Relaxed structures: SnO

In SnO, every O atom was replaced by S or Se. Each began in the structure of SnO, and the atoms and the lattice relaxed within its symmetry.

SnS (Cmce), unstable to distortion according to a learned potential, relaxed in rev-vdW-DF2 (VASP):
{"group": "Cmce", "cell": {"a": 5.797, "b": 5.883, "c": 11.818}, "sites": [["S", "8f", 0, 0.1312, 0.6497], ["Sn", "8f", 0, 0.1719, 0.8717]]}
